Relaxed structures: Mo3SSe4Te

Biaxial strain was applied to Mo3SSe4Te in the (100) plane. Positive strain is tensile. Indices refer to the conventional cell of the ordered crystal (Cm). The atoms and the rest of the lattice relaxed, so that the only stress is the imposed one.

Mo3SSe4Te (Cm), relaxed in r2SCAN+D3(BJ) (our DFT code):
{"group": "Cm", "cell": {"a": 13.324, "b": 3.32, "c": 10.135, "beta": 122.69}, "sites": [["Mo", "2a", 0.0623, 0.5, 0.1145], ["Mo", "2a", 0.2275, 0, 0.4467], ["Mo", "2a", 0.3871, 0.5, 0.7696], ["S", "2a", 0.3824, 0.5, 0.5297], ["Se", "2a", 0.006, 0, 0.2519], ["Se", "2a", 0.0541, 0.5, 0.8582], ["Se", "2a", 0.164, 0.5, 0.5771], ["Se", "2a", 0.23, 0, 0.1992], ["Te", "2a", 0.3214, 0, 0.9196]]}

Mo3SSe4Te (Cm), relaxed in rVV10 (our DFT code):
{"group": "Cm", "cell": {"a": 13.408, "b": 3.377, "c": 10.26, "beta": 122.31}, "sites": [["Mo", "2a", 0.1131, 0, 0.2309], ["Mo", "2a", 0.2722, 0.5, 0.553], ["Mo", "2a", 0.4374, 0, 0.8854], ["S", "2a", 0.1168, 0, 0.4705], ["Se", "2a", 0.2683, 0.5, 0.8008], ["Se", "2a", 0.3378, 0, 0.4228], ["Se", "2a", 0.4448, 0, 0.1425], ["Se", "2a", 0.4951, 0.5, 0.7476], ["Te", "2a", 0.1798, 0.5, 0.0801]]}

Mo3SSe4Te (Cm), relaxed in LDA (CP2K):
{"group": "Cm", "cell": {"a": 13.091, "b": 3.287, "c": 10.002, "beta": 122.46}, "sites": [["Mo", "2a", 0.1132, 0, 0.2308], ["Mo", "2a", 0.2719, 0.5, 0.5529], ["Mo", "2a", 0.4373, 0, 0.8856], ["S", "2a", 0.1155, 0, 0.4702], ["Se", "2a", 0.2674, 0.5, 0.8009], ["Se", "2a", 0.3386, 0, 0.4232], ["Se", "2a", 0.4443, 0, 0.1428], ["Se", "2a", 0.4956, 0.5, 0.7475], ["Te", "2a", 0.1816, 0.5, 0.0797]]}

Mo3SSe4Te (Cm), -1.2% biaxial strain in the (100) plane, relaxed in r2SCAN+D3(BJ) (our DFT code):
{"group": "Cm", "cell": {"a": 13.33, "b": 3.28, "c": 10.013, "beta": 121.78}, "sites": [["Mo", "2a", 0.1127, 0, 0.2311], ["Mo", "2a", 0.2729, 0.5, 0.5537], ["Mo", "2a", 0.4382, 0, 0.8861], ["S", "2a", 0.119, 0, 0.4747], ["Se", "2a", 0.2717, 0.5, 0.8049], ["Se", "2a", 0.3343, 0, 0.4179], ["Se", "2a", 0.4468, 0, 0.1459], ["Se", "2a", 0.4928, 0.5, 0.7435], ["Te", "2a", 0.1769, 0.5, 0.0759]]}

Mo3SSe4Te (Cm), -1.2% biaxial strain in the (100) plane, relaxed in rVV10 (our DFT code):
{"group": "Cm", "cell": {"a": 13.436, "b": 3.336, "c": 10.136, "beta": 121.42}, "sites": [["Mo", "2a", 0.1129, 0, 0.2315], ["Mo", "2a", 0.2726, 0.5, 0.5534], ["Mo", "2a", 0.4379, 0, 0.886], ["S", "2a", 0.1184, 0, 0.4751], ["Se", "2a", 0.2703, 0.5, 0.805], ["Se", "2a", 0.3358, 0, 0.4176], ["Se", "2a", 0.4459, 0, 0.1467], ["Se", "2a", 0.4937, 0.5, 0.7428], ["Te", "2a", 0.1778, 0.5, 0.0756]]}

Mo3SSe4Te (Cm), -1.2% biaxial strain in the (100) plane, relaxed in LDA (CP2K):
{"group": "Cm", "cell": {"a": 13.099, "b": 3.248, "c": 9.881, "beta": 121.56}, "sites": [["Mo", "2a", 0.113, 0, 0.2315], ["Mo", "2a", 0.2723, 0.5, 0.5533], ["Mo", "2a", 0.4378, 0, 0.8862], ["S", "2a", 0.1169, 0, 0.4747], ["Se", "2a", 0.2691, 0.5, 0.8049], ["Se", "2a", 0.3369, 0, 0.418], ["Se", "2a", 0.4451, 0, 0.1469], ["Se", "2a", 0.4944, 0.5, 0.7429], ["Te", "2a", 0.1798, 0.5, 0.0753]]}

Mo3SSe4Te (Cm), -2.4% biaxial strain in the (100) plane, relaxed in r2SCAN+D3(BJ) (our DFT code):
{"group": "Cm", "cell": {"a": 13.354, "b": 3.24, "c": 9.891, "beta": 120.96}, "sites": [["Mo", "2a", 0.1125, 0, 0.2317], ["Mo", "2a", 0.2733, 0.5, 0.554], ["Mo", "2a", 0.4387, 0, 0.8866], ["S", "2a", 0.1204, 0, 0.4791], ["Se", "2a", 0.2735, 0.5, 0.8088], ["Se", "2a", 0.3325, 0, 0.413], ["Se", "2a", 0.4476, 0, 0.1498], ["Se", "2a", 0.4917, 0.5, 0.739], ["Te", "2a", 0.1751, 0.5, 0.0717]]}

Mo3SSe4Te (Cm), -2.4% biaxial strain in the (100) plane, relaxed in rVV10 (our DFT code):
{"group": "Cm", "cell": {"a": 13.485, "b": 3.296, "c": 10.014, "beta": 120.6}, "sites": [["Mo", "2a", 0.1126, 0, 0.2322], ["Mo", "2a", 0.2731, 0.5, 0.5538], ["Mo", "2a", 0.4385, 0, 0.8864], ["S", "2a", 0.1201, 0, 0.4797], ["Se", "2a", 0.2725, 0.5, 0.8092], ["Se", "2a", 0.3336, 0, 0.4124], ["Se", "2a", 0.4469, 0, 0.1507], ["Se", "2a", 0.4923, 0.5, 0.738], ["Te", "2a", 0.1757, 0.5, 0.0712]]}

Mo3SSe4Te (Cm), -2.4% biaxial strain in the (100) plane, relaxed in LDA (CP2K):
{"group": "Cm", "cell": {"a": 13.125, "b": 3.208, "c": 9.762, "beta": 120.74}, "sites": [["Mo", "2a", 0.0616, 0.5, 0.1132], ["Mo", "2a", 0.2273, 0, 0.4464], ["Mo", "2a", 0.3873, 0.5, 0.7677], ["S", "2a", 0.3816, 0.5, 0.5208], ["Se", "2a", 0.0067, 0, 0.2618], ["Se", "2a", 0.0542, 0.5, 0.8493], ["Se", "2a", 0.165, 0.5, 0.5871], ["Se", "2a", 0.2291, 0, 0.1912], ["Te", "2a", 0.3219, 0, 0.9288]]}

Mo3SSe4Te (Cm), -3.6% biaxial strain in the (100) plane, relaxed in r2SCAN+D3(BJ) (our DFT code):
{"group": "Cm", "cell": {"a": 13.414, "b": 3.2, "c": 9.77, "beta": 120.23}, "sites": [["Mo", "2a", 0.1121, 0, 0.2324], ["Mo", "2a", 0.2736, 0.5, 0.5544], ["Mo", "2a", 0.4393, 0, 0.887], ["S", "2a", 0.1222, 0, 0.4837], ["Se", "2a", 0.2757, 0.5, 0.8129], ["Se", "2a", 0.3304, 0, 0.4079], ["Se", "2a", 0.4487, 0, 0.1537], ["Se", "2a", 0.4903, 0.5, 0.7343], ["Te", "2a", 0.1731, 0.5, 0.0675]]}

Mo3SSe4Te (Cm), -3.6% biaxial strain in the (100) plane, relaxed in rVV10 (our DFT code):
{"group": "Cm", "cell": {"a": 13.574, "b": 3.255, "c": 9.89, "beta": 119.88}, "sites": [["Mo", "2a", 0.0608, 0.5, 0.1131], ["Mo", "2a", 0.2266, 0, 0.4458], ["Mo", "2a", 0.3878, 0.5, 0.7671], ["S", "2a", 0.3778, 0.5, 0.5154], ["Se", "2a", 0.0094, 0, 0.267], ["Se", "2a", 0.0518, 0.5, 0.8452], ["Se", "2a", 0.169, 0.5, 0.593], ["Se", "2a", 0.2248, 0, 0.1865], ["Te", "2a", 0.3267, 0, 0.9332]]}

Mo3SSe4Te (Cm), -3.6% biaxial strain in the (100) plane, relaxed in LDA (CP2K):
{"group": "Cm", "cell": {"a": 13.195, "b": 3.169, "c": 9.642, "beta": 120.03}, "sites": [["Mo", "2a", 0.1122, 0, 0.233], ["Mo", "2a", 0.2731, 0.5, 0.554], ["Mo", "2a", 0.4391, 0, 0.8872], ["S", "2a", 0.1202, 0, 0.484], ["Se", "2a", 0.2734, 0.5, 0.8129], ["Se", "2a", 0.3327, 0, 0.4076], ["Se", "2a", 0.4468, 0, 0.1546], ["Se", "2a", 0.4918, 0.5, 0.7333], ["Te", "2a", 0.176, 0.5, 0.067]]}

Mo3SSe4Te (Cm), -3.6% biaxial strain in the (100) plane, other dimensions held, relaxed in r2SCAN+D3(BJ) (our DFT code):
{"group": "Cm", "cell": {"a": 13.188, "b": 3.2, "c": 9.77, "beta": 121.75}, "sites": [["Mo", "2a", 0.1121, 0, 0.2307], ["Mo", "2a", 0.273, 0.5, 0.5537], ["Mo", "2a", 0.4386, 0, 0.8869], ["S", "2a", 0.1173, 0, 0.4778], ["Se", "2a", 0.2702, 0.5, 0.8074], ["Se", "2a", 0.3359, 0, 0.4143], ["Se", "2a", 0.4446, 0, 0.1492], ["Se", "2a", 0.495, 0.5, 0.7406], ["Te", "2a", 0.1787, 0.5, 0.0729]]}

Mo3SSe4Te (Cm), -3.6% biaxial strain in the (100) plane, other dimensions held, relaxed in rVV10 (our DFT code):
{"group": "Cm", "cell": {"a": 13.272, "b": 3.255, "c": 9.89, "beta": 121.37}, "sites": [["Mo", "2a", 0.0617, 0.5, 0.1133], ["Mo", "2a", 0.2272, 0, 0.4465], ["Mo", "2a", 0.3878, 0.5, 0.7687], ["S", "2a", 0.3836, 0.5, 0.522], ["Se", "2a", 0.0039, 0, 0.26], ["Se", "2a", 0.0564, 0.5, 0.8503], ["Se", "2a", 0.1624, 0.5, 0.5857], ["Se", "2a", 0.2314, 0, 0.1927], ["Te", "2a", 0.3203, 0, 0.9271]]}

Mo3SSe4Te (Cm), -3.6% biaxial strain in the (100) plane, other dimensions held, relaxed in LDA (CP2K):
{"group": "Cm", "cell": {"a": 12.958, "b": 3.169, "c": 9.642, "beta": 121.52}, "sites": [["Mo", "2a", 0.1123, 0, 0.2313], ["Mo", "2a", 0.2724, 0.5, 0.5533], ["Mo", "2a", 0.4383, 0, 0.887], ["S", "2a", 0.115, 0, 0.478], ["Se", "2a", 0.2674, 0.5, 0.8073], ["Se", "2a", 0.3387, 0, 0.4144], ["Se", "2a", 0.4428, 0, 0.1502], ["Se", "2a", 0.4967, 0.5, 0.7397], ["Te", "2a", 0.1818, 0.5, 0.0725]]}
